Ca2MnIn8 (P4/mmm)

The starting structure is that of Ce2CoIn8 (P4/mmm), with Co replaced by Mn, and Ce replaced by Ca.

VASP relaxed the atoms and the lattice in PBE, with PBE PAW potentials (Ca_pv, Mn_pv, In_d), a 520 eV cutoff, Gaussian smearing of 0.1 eV and 6×6×1 k-points along the computed cell's own vectors. The spins are collinear and spin–orbit coupling is left out, so no moment has an orbital part. An atom's moment is the part within a sphere round it, so the atoms' moments needn't add up to the cell's. In a test, such moments on V to Ni lay typically 0.2 to 0.4 μB from measured ordered moments. In a test, a search of spin orders like the one below ended with antiparallel spins for three in four known antiferromagnets, and with parallel ones for seven in eight ferromagnets.

Computing times, on virtual CPUs of a shared server
Method | k-points | Work | Runs | Total CPU time
PBE (VASP) | 6×6×1 | 1 cell of 22 atoms, relaxed | 9 | 15 h
A total includes any relaxation, mostly from another method's geometry, and further runs for band edges, spin states, other properties or references, whose cells and meshes can differ.

The PBE formation energy is against the pure elements, each relaxed by the same method, and has no fitted corrections. In a test on known compounds, such values lay typically 0.05 eV per atom from measured enthalpies, and over 0.18 in one case of ten. It doesn't show whether the crystal is stable against other compounds.

The crystal is tetragonal (P4/mmm). Its 22-atom cell in POSCAR format:
Ca2MnIn8
1.0
4.7536 0 0
0 4.7536 0
0 0 24.7261
Ca Mn In
4 2 16
Direct
0 0 0.3454
0 0 0.1546
0 0 0.8454
0 0 0.6546
0 0 0
0 0 0.5
0.5 0 0.25
0.5 0 0.438
0 0.5 0.25
0 0.5 0.438
0.5 0.5 0.1566
0.5 0.5 0.3434
0 0.5 0.062
0.5 0 0.062
0.5 0 0.75
0.5 0 0.938
0 0.5 0.75
0 0.5 0.938
0.5 0.5 0.6566
0.5 0.5 0.8434
0 0.5 0.562
0.5 0 0.562

Spin moments in μB, in the same order of atoms:
PBE: 0.01 −0.01 −0.01 0.01 3.27 −3.27 0.00 0.03 0.00 0.03 0.00 0.00 −0.03 −0.03 0.00 −0.03 0.00 −0.03 0.00 0.00 0.03 0.03

Property | Method and value
Net spin moment of the 22-atom cell | PBE gives 0.00 μB
Formation energy | PBE gives −0.210 eV/atom
Volume | PBE gives 25.40 Å³ per atom

In PBE the state given has antiparallel spins that cancel, and no gap or one of under 0.1 eV. Its spins started with sizes of 4 μB on Mn. The cell was doubled to hold this order. The crystal was first relaxed from a start with parallel spins, and two other patterns of signs were then tried at that geometry. The lower lay 13 meV per atom of Mn below the first state, so it was relaxed in its turn and is the one given. The first had parallel spins, with a net moment of 6.32 μB for this cell. An order that wasn't tried may lie lower. The relaxation kept the symmetry of the atoms and their starting spins. Any distortions of under 0.02 Å were then averaged out.